Relaxed structures: Nb6FeSn2

In Nb6FeSn2, one Sn atom in 6 was replaced by Ga, Sb or Pb. All runs used one cell of 27 atoms, in which the atoms and the lattice relaxed.

Nb6FeSn2 (P31m), relaxed in HISS:
{"group": "P31m", "cell": {"a": 7.392, "c": 3.386}, "sites": [["Fe", "1a", 0, 0, 0.9989], ["Nb", "3c", 0, 0.3968, 0.0004], ["Nb", "3c", 0, 0.7564, 0.4997], ["Sn", "2b", "1/3", "2/3", 0.5004]]}

Ga substituting for Sn in Nb6FeSn2 (P31m), 1 in 6, relaxed in r2SCAN:
{"group": "R3", "cell": {"a": 12.818, "c": 10.21}, "sites": [["Fe", "9b", 0.0002, 0.3352, 0.9998], ["Ga", "3a", 0, 0, 0.5004], ["Nb", "9b", 0.0788, 0.2467, 0.4992], ["Nb", "9b", 0.0793, 0.2524, 0.834], ["Nb", "9b", 0.08, 0.4948, 0.8337], ["Nb", "9b", 0.1947, 0.1277, 0.3365], ["Nb", "9b", 0.1953, 0.1283, 0.6634], ["Nb", "9b", 0.2024, 0.74, 0.6667], ["Sn", "3a", 0, 0, 0.1642], ["Sn", "3a", 0, 0, 0.8354], ["Sn", "9b", 0.0002, 0.6676, 0.8334]]}

Ga substituting for Sn in Nb6FeSn2 (P31m), 1 in 6, relaxed in PBEsol:
{"group": "R3", "cell": {"a": 12.741, "c": 10.102}, "sites": [["Fe", "9b", 0.002, 0.3333, 0.6666], ["Ga", "3a", 0, 0, 0.8337], ["Nb", "9b", 0.0792, 0.2465, 0.8325], ["Nb", "9b", 0.0796, 0.2522, 0.1675], ["Nb", "9b", 0.0802, 0.4953, 0.1668], ["Nb", "9b", 0.1955, 0.1265, 0.6698], ["Nb", "9b", 0.196, 0.1273, 0.9967], ["Nb", "9b", 0.2034, 0.7423, 0], ["Sn", "3a", 0, 0, 0.1692], ["Sn", "3a", 0, 0, 0.4971], ["Sn", "9b", 0.0003, 0.6676, 0.1667]]}

Ga substituting for Sn in Nb6FeSn2 (P31m), 1 in 6, relaxed in HSE06:
{"group": "R3", "cell": {"a": 12.74, "c": 10.188}, "sites": [["Fe", "9b", 0.0004, 0.3353, 0.3332], ["Ga", "3a", 0, 0, 0.8334], ["Nb", "9b", 0.0786, 0.2469, 0.8326], ["Nb", "9b", 0.079, 0.2524, 0.1671], ["Nb", "9b", 0.08, 0.4945, 0.1672], ["Nb", "9b", 0.1945, 0.1293, 0.6697], ["Nb", "9b", 0.1946, 0.1295, 0.9968], ["Nb", "9b", 0.2018, 0.738, 0.0001], ["Sn", "3a", 0, 0, 0.1683], ["Sn", "3a", 0, 0, 0.4983], ["Sn", "9b", 0.0002, 0.6677, 0.1667]]}

Ga substituting for Sn in Nb6FeSn2 (P31m), 1 in 6, relaxed in HISS:
{"group": "R3", "cell": {"a": 12.734, "c": 10.148}, "sites": [["Fe", "9b", 0.0002, 0.3345, 0.3337], ["Ga", "3a", 0, 0, 0.8333], ["Nb", "9b", 0.0788, 0.2462, 0.8329], ["Nb", "9b", 0.08, 0.2517, 0.1668], ["Nb", "9b", 0.081, 0.4959, 0.167], ["Nb", "9b", 0.194, 0.1299, 0.669], ["Nb", "9b", 0.194, 0.1298, 0.9973], ["Nb", "9b", 0.2007, 0.7363, 0.0001], ["Sn", "3a", 0, 0, 0.1685], ["Sn", "3a", 0, 0, 0.498], ["Sn", "9b", 0.0008, 0.6669, 0.8332]]}

Sb substituting for Sn in Nb6FeSn2 (P31m), 1 in 6, relaxed in r2SCAN:
{"group": "R3", "cell": {"a": 12.866, "c": 10.271}, "sites": [["Fe", "9b", 0.0003, 0.3346, 0.0003], ["Nb", "9b", 0.0801, 0.4941, 0.8331], ["Nb", "9b", 0.0804, 0.2529, 0.8338], ["Nb", "9b", 0.0806, 0.2525, 0.4999], ["Nb", "9b", 0.2004, 0.129, 0.333], ["Nb", "9b", 0.2008, 0.1296, 0.6668], ["Nb", "9b", 0.2025, 0.7409, 0.6665], ["Sb", "3a", 0, 0, 0.5002], ["Sn", "3a", 0, 0, 0.1628], ["Sn", "3a", 0, 0, 0.8368], ["Sn", "9b", 0.0003, 0.667, 0.1666]]}

Sb substituting for Sn in Nb6FeSn2 (P31m), 1 in 6, relaxed in PBEsol:
{"group": "R3", "cell": {"a": 12.791, "c": 10.159}, "sites": [["Fe", "9b", 0.0003, 0.3348, 0.0003], ["Nb", "9b", 0.0804, 0.4947, 0.833], ["Nb", "9b", 0.0806, 0.2527, 0.8339], ["Nb", "9b", 0.081, 0.2522, 0.4999], ["Nb", "9b", 0.2012, 0.1281, 0.3331], ["Nb", "9b", 0.2018, 0.1289, 0.6668], ["Nb", "9b", 0.2034, 0.7427, 0.6665], ["Sb", "3a", 0, 0, 0.5003], ["Sn", "3a", 0, 0, 0.1628], ["Sn", "3a", 0, 0, 0.8367], ["Sn", "9b", 0, 0.6664, 0.8333]]}

Sb substituting for Sn in Nb6FeSn2 (P31m), 1 in 6, relaxed in HSE06:
{"group": "R3", "cell": {"a": 12.787, "c": 10.243}, "sites": [["Fe", "9b", 0.0003, 0.3349, 0.3339], ["Nb", "9b", 0.0799, 0.4936, 0.1666], ["Nb", "9b", 0.0799, 0.2531, 0.1671], ["Nb", "9b", 0.0803, 0.2526, 0.8332], ["Nb", "9b", 0.1995, 0.1298, 0.6665], ["Nb", "9b", 0.1997, 0.1304, 0.9999], ["Nb", "9b", 0.2018, 0.7392, 0.9998], ["Sb", "3a", 0, 0, 0.8334], ["Sn", "3a", 0, 0, 0.1699], ["Sn", "3a", 0, 0, 0.4963], ["Sn", "9b", 0.0001, 0.6665, 0.1666]]}

Sb substituting for Sn in Nb6FeSn2 (P31m), 1 in 6, relaxed in HISS:
{"group": "R3", "cell": {"a": 12.779, "c": 10.181}, "sites": [["Fe", "9b", 0.0002, 0.3342, 0.0001], ["Nb", "9b", 0.0807, 0.495, 0.833], ["Nb", "9b", 0.0808, 0.2525, 0.8336], ["Nb", "9b", 0.0808, 0.2518, 0.4998], ["Nb", "9b", 0.1978, 0.1308, 0.3332], ["Nb", "9b", 0.1983, 0.1312, 0.667], ["Nb", "9b", 0.2002, 0.7369, 0.6666], ["Sb", "3a", 0, 0, 0.5004], ["Sn", "3a", 0, 0, 0.1625], ["Sn", "3a", 0, 0, 0.8371], ["Sn", "9b", 0.0005, 0.667, 0.1667]]}

Pb substituting for Sn in Nb6FeSn2 (P31m), 1 in 6, relaxed in r2SCAN:
{"group": "R3", "cell": {"a": 12.918, "c": 10.245}, "sites": [["Fe", "9b", 0.0014, 0.3344, 0.6666], ["Nb", "9b", 0.0787, 0.4929, 0.1669], ["Nb", "9b", 0.0801, 0.2523, 0.1669], ["Nb", "9b", 0.0807, 0.4951, 0.4997], ["Nb", "9b", 0.2015, 0.7413, 0.9987], ["Nb", "9b", 0.202, 0.7415, 0.3345], ["Nb", "9b", 0.2023, 0.1304, 0], ["Pb", "3a", 0, 0, 0.4998], ["Sn", "3a", 0, 0, 0.1679], ["Sn", "3a", 0, 0, 0.8325], ["Sn", "9b", 0.0004, 0.6668, 0.1667]]}

Pb substituting for Sn in Nb6FeSn2 (P31m), 1 in 6, relaxed in PBEsol:
{"group": "R3", "cell": {"a": 12.845, "c": 10.131}, "sites": [["Fe", "9b", 0.0013, 0.3346, 0.6666], ["Nb", "9b", 0.079, 0.4935, 0.1669], ["Nb", "9b", 0.0804, 0.252, 0.1669], ["Nb", "9b", 0.081, 0.4957, 0.4995], ["Nb", "9b", 0.2022, 0.7431, 0.9987], ["Nb", "9b", 0.203, 0.7433, 0.3345], ["Nb", "9b", 0.2032, 0.1295, 0], ["Pb", "3a", 0, 0, 0.4997], ["Sn", "3a", 0, 0, 0.168], ["Sn", "3a", 0, 0, 0.8325], ["Sn", "9b", 0.0004, 0.6667, 0.1668]]}

Pb substituting for Sn in Nb6FeSn2 (P31m), 1 in 6, relaxed in HSE06:
{"group": "R3", "cell": {"a": 12.833, "c": 10.227}, "sites": [["Fe", "9b", 0.0014, 0.3344, 0.0001], ["Nb", "9b", 0.0784, 0.4925, 0.5003], ["Nb", "9b", 0.08, 0.2526, 0.5002], ["Nb", "9b", 0.0804, 0.4946, 0.8332], ["Nb", "9b", 0.2007, 0.7393, 0.332], ["Nb", "9b", 0.2011, 0.7394, 0.6677], ["Nb", "9b", 0.2016, 0.1315, 0.3332], ["Pb", "3a", 0, 0, 0.8331], ["Sn", "3a", 0, 0, 0.166], ["Sn", "3a", 0, 0, 0.5008], ["Sn", "9b", 0.0005, 0.6668, 0.5]]}

Pb substituting for Sn in Nb6FeSn2 (P31m), 1 in 6, relaxed in HISS:
{"group": "R3", "cell": {"a": 12.83, "c": 10.16}, "sites": [["Fe", "9b", 0.0008, 0.3339, 0.0003], ["Nb", "9b", 0.0794, 0.4945, 0.5001], ["Nb", "9b", 0.0811, 0.2519, 0.5002], ["Nb", "9b", 0.0813, 0.4963, 0.8331], ["Nb", "9b", 0.1997, 0.7373, 0.3323], ["Nb", "9b", 0.2, 0.7375, 0.6677], ["Nb", "9b", 0.2006, 0.1323, 0.3332], ["Pb", "3a", 0, 0, 0.8331], ["Sn", "3a", 0, 0, 0.1657], ["Sn", "3a", 0, 0, 0.5009], ["Sn", "9b", 0.0003, 0.6668, 0.4999]]}
